Relaxed structures: Mn3CuSn2S8

One point defect at a time was put into Mn3CuSn2S8: Cu-on-S antisite (4-fold site); Mn-on-Sn antisite (6-fold site). The perfect cell has 28 atoms. Its lattice was held, and the atoms relaxed.

Mn3CuSn2S8 (R3m), spin-polarized, relaxed in PBEsol:
{"group": "R3m", "cell": {"a": 6.773, "c": 18.47}, "sites": [["Cu", "3a", 0, 0, 0.001], ["Mn", "9b", 0.1847, 0.3693, 0.4629], ["S", "3a", 0, 0, 0.4116], ["S", "3a", 0, 0, 0.8752], ["S", "9b", 0.0146, 0.5073, 0.3885], ["S", "9b", 0.1762, 0.3524, 0.1928], ["Sn", "3a", 0, 0, 0.2699], ["Sn", "3a", 0, 0, 0.6261]]}

Mn3CuSn2S8 (R3m), spin-polarized, relaxed in r2SCAN (doubtful):
{"group": "R3m", "cell": {"a": 7.32, "c": 18.295}, "sites": [["Cu", "3a", 0, 0, 0.9978], ["Mn", "9b", 0.1772, 0.3543, 0.4614], ["S", "3a", 0, 0, 0.3966], ["S", "3a", 0, 0, 0.8729], ["S", "9b", 0.0041, 0.5021, 0.3807], ["S", "9b", 0.1773, 0.3546, 0.2076], ["Sn", "3a", 0, 0, 0.2631], ["Sn", "3a", 0, 0, 0.6369]]}

A neutral Cu-on-S antisite (4-fold site) in Mn3CuSn2S8 (R3m), 28-atom cell, spin-polarized, relaxed in PBEsol:
28
Lattice="-3.3864 5.8654 0 3.3864 5.8654 0 0 -3.9103 -12.3131" pbc="T T T"
Cu 0 7.821 -12.28
S -1.614 2.978 -11.336
S 1.614 2.978 -11.336
S 0 5.774 -11.336
S 0 0 -10.918
Mn 0 2.144 -10.016
Mn -1.53 4.794 -10.016
Mn 1.53 4.794 -10.016
S 0 -1.87 -8.784
S -1.62 0.935 -8.784
S 1.62 0.935 -8.784
Cu 0 3.91 -8.23
Sn 0 7.821 -7.303
Sn 0 0 -7.003
Cu 0 3.91 -5.735
S 0 1.817 -5.142
S -1.813 4.957 -5.142
S 1.813 4.957 -5.142
S 0 7.821 -4.635
Mn -1.956 6.691 -3.744
Mn 1.956 6.691 -3.744
Mn 0 10.079 -3.744
S -1.773 2.886 -2.627
S 1.773 2.886 -2.627
S 0 5.958 -2.627
S 0 0 -2.248
Sn 0 3.91 -1.206
Sn 0 7.821 -0.819

A neutral Cu-on-S antisite (4-fold site) in Mn3CuSn2S8 (R3m), 28-atom cell, spin-polarized, relaxed in r2SCAN (doubtful):
28
Lattice="-3.6599 6.3391 0 3.6599 6.3391 0 0 -4.2261 -12.1969" pbc="T T T"
S -1.806 3.184 -11.323
S 1.806 3.184 -11.323
S 0 6.311 -11.323
S 0 0 -11.113
Mn 0 2.225 -9.94
Mn -1.733 5.226 -9.94
Mn 1.733 5.226 -9.94
S 0 -1.983 -8.434
S -1.717 0.991 -8.434
S 1.717 0.991 -8.434
Cu 0 4.226 -8.215
Sn 0 8.452 -7.393
Sn 0 0 -6.706
Cu 0 4.226 -5.735
S 0 2.059 -5.247
S -1.877 5.31 -5.247
S 1.877 5.31 -5.247
S 0 8.452 -4.957
Mn -1.936 7.334 -3.75
Mn 1.936 7.334 -3.75
Mn 0 10.688 -3.75
S 0 0 -2.327
S -1.952 3.099 -2.304
S 1.952 3.099 -2.304
S 0 6.48 -2.304
Sn 0 4.226 -1.333
Sn 0 8.452 -0.544
Cu 0 0 -0.062

A neutral Mn-on-Sn antisite (6-fold site) in Mn3CuSn2S8 (R3m), 28-atom cell, spin-polarized, relaxed in PBEsol:
28
Lattice="-3.3864 5.8654 0 3.3864 5.8654 0 0 -3.9103 -12.3131" pbc="T T T"
Cu 0 7.821 -12.293
S -1.565 3.007 -11.573
S 1.565 3.007 -11.573
S 0 5.717 -11.573
S 0 0 -11.064
Mn 0 2.257 -10.162
Mn -1.432 4.737 -10.162
Mn 1.432 4.737 -10.162
S 0 -1.86 -8.968
S -1.611 0.93 -8.968
S 1.611 0.93 -8.968
S 0 3.91 -8.699
Sn 0 7.821 -7.469
Sn 0 0 -7.08
Cu 0 3.91 -5.296
S 0 1.795 -4.987
S -1.832 4.968 -4.987
S 1.832 4.968 -4.987
S 0 7.821 -4.609
Mn -1.878 6.736 -3.619
Mn 1.878 6.736 -3.619
Mn 0 9.989 -3.619
S -1.93 2.796 -2.274
S 1.93 2.796 -2.274
S 0 6.139 -2.274
S 0 0 -2.22
Sn 0 3.91 -1.244
Mn 0 7.821 -0.596
